Mo4AsP7 (P3m1)

Mo4AsP7 was derived from CrN2 (P-6m2) by replacing N by As, then replacing Cr by Mo, then replacing 87.5% of the As by P in an ordered pattern.

How was it computed?
Our DFT code relaxed the cell in r2SCAN, with our DFT code's soft PAW datasets, plane waves to 500 eV, Gaussian smearing of 0.02 eV. A copy was also relaxed with PBEsol (our DFT code) and the machine-learned potential PET-OMAD-S.

Computing times, on virtual CPUs of a shared AMD EPYC server
Method | k-points | One run
r2SCAN (our DFT code) | 5×4×4 | 38 s on 1 CPU
PBEsol (our DFT code) | 5×4×4 | 19 s on 1 CPU
SCAN (VASP) | 5×4×4 | not given
HSE06 (VASP) | 3×2×2 | not given
PET-OMAD-S | n/a | 1 s on 1 CPU
One run is the wall time to compute the 12-atom cell from scratch, at fixed geometry with those k-points, plus any analysis of its bands, orbitals and charges, which differs between methods.

The formation energy's elemental references include orthorhombic P.

Where are the atoms?
The crystal is trigonal (P3m1). Its primitive cell in extended XYZ format, in Å:
12
Lattice="0 0 5.1161 6.7295 0 0 -3.3648 5.8279 0" pbc="T T T"
P 0.002 1.942 1.479
P -1.682 4.859 1.479
P 3.363 1.942 1.479
P 1.682 4.857 1.361
P -0.003 1.944 3.668
P -1.682 4.853 3.668
P 3.367 1.944 3.668
As 1.682 4.857 3.61
Mo 0.036 0.021 0.012
Mo -1.682 2.914 0.017
Mo 3.329 0.021 0.012
Mo 1.682 2.873 0.012

What does the calculation predict?
Formation energy (eV/atom): r2SCAN gives −0.503, PBEsol gives −0.509, PET-OMAD-S gives −0.425
Volume per atom (Å³): r2SCAN gives 16.72, PBEsol gives 16.27, PET-OMAD-S gives 16.21
Bulk modulus (GPa): PBEsol gives 149, PET-OMAD-S gives 139
Shear modulus (GPa): PBEsol gives 77, PET-OMAD-S gives 65
Debye temperature from elasticity (K): PBEsol gives 479, PET-OMAD-S gives 440

It has no band gap in r2SCAN.

What is known of its stability?
At 0 K, r2SCAN finds no imaginary vibration at the zone centre. Its r2SCAN energy of mixing from MoAs2 and MoP2 in the P-6m2 structure is +8 meV/atom.